Relaxed structures: GaSb

Hydrostatic pressure was applied to GaSb. The atoms and the lattice relaxed at each pressure.

GaSb (P63mc), at 1 GPa, relaxed in PBEsol:
{"group": "P6_3mc", "cell": {"a": 4.279, "c": 7.052}, "sites": [["Ga", "2b", "1/3", "2/3", 0], ["Sb", "2b", "1/3", "2/3", 0.374]]}

GaSb (P63mc), at 2 GPa, relaxed in PBEsol:
{"group": "P6_3mc", "cell": {"a": 4.255, "c": 7.013}, "sites": [["Ga", "2b", "1/3", "2/3", 0.0001], ["Sb", "2b", "1/3", "2/3", 0.3739]]}

GaSb (P63mc), at 3 GPa, relaxed in PBEsol:
{"group": "P6_3mc", "cell": {"a": 4.232, "c": 6.979}, "sites": [["Ga", "2b", "1/3", "2/3", 0.0002], ["Sb", "2b", "1/3", "2/3", 0.3738]]}

GaSb (P63mc), at 4 GPa, relaxed in PBEsol:
{"group": "P6_3mc", "cell": {"a": 4.21, "c": 6.947}, "sites": [["Ga", "2b", "1/3", "2/3", 0.0002], ["Sb", "2b", "1/3", "2/3", 0.3738]]}
